ThFe2 (Fd-3m)

This crystal was built from ThOs2 (Fd-3m) by replacing Os by Fe.

Method
Our DFT code relaxed the cell in PBEsol, with our DFT code's soft PAW datasets, plane waves to 420 eV, Gaussian smearing of 0.1 eV. That geometry also served for all-electron LDA (FLEUR). A copy was also relaxed with the machine-learned potential PET-OMat-S and r2SCAN (our DFT code).

Computing times, on virtual CPUs of a shared Intel Xeon (Granite Rapids) server
Method | k-points | One run
PBEsol (our DFT code) | 9×9×9 | 76 s on 1 CPU
LDA (FLEUR) | 9×9×9 | not given
r2SCAN (our DFT code) | 9×9×9 | 1.9 min on 1 CPU
PET-OMat-S | n/a | under 1 s on 1 CPU
One run is the wall time to compute the 6-atom cell from scratch, at fixed geometry with those k-points, plus any analysis of its bands, orbitals and charges, which differs between methods.

PBEsol: This metal's shear constants change too much with the k-mesh or smearing to give. The density of states is a broadened average over interpolated bands, and can be 20% or more from the value at the Fermi level itself. The spins were started parallel, and another order may lie lower.

Structure
The crystal is cubic (Fd-3m). Its primitive cell in POSCAR format:
ThFe2
1.0
0 3.6213 3.6213
3.6213 0 3.6213
3.6213 3.6213 0
Fe Th
4 2
Direct
0.125 0.125 0.125
0.625 0.125 0.125
0.125 0.625 0.125
0.125 0.125 0.625
0.75 0.75 0.75
0.5 0.5 0.5

Properties
Property | Method and value
Formation energy (eV/atom) | PBEsol gives −0.063, PET-OMat-S gives −0.013
Spin moment per atom (μB) | PBEsol gives 0.97, r2SCAN gives 1.25, LDA gives 0.81
Volume per atom (Å³) | PBEsol gives 15.83, PET-OMat-S gives 16.70
Bulk modulus (GPa) | PBEsol gives 117, PET-OMat-S gives 69
Density of states at E_F (states/eV per atom) | PBEsol gives 1.33, r2SCAN gives 1.17, LDA gives 1.59
Highest phonon at Γ (cm⁻¹) | PBEsol gives 257, PET-OMat-S gives 216

It has no band gap in PBEsol, and the states at the Fermi level are mainly Fe d.

Stability
At 0 K, PBEsol finds no imaginary vibration at the zone centre.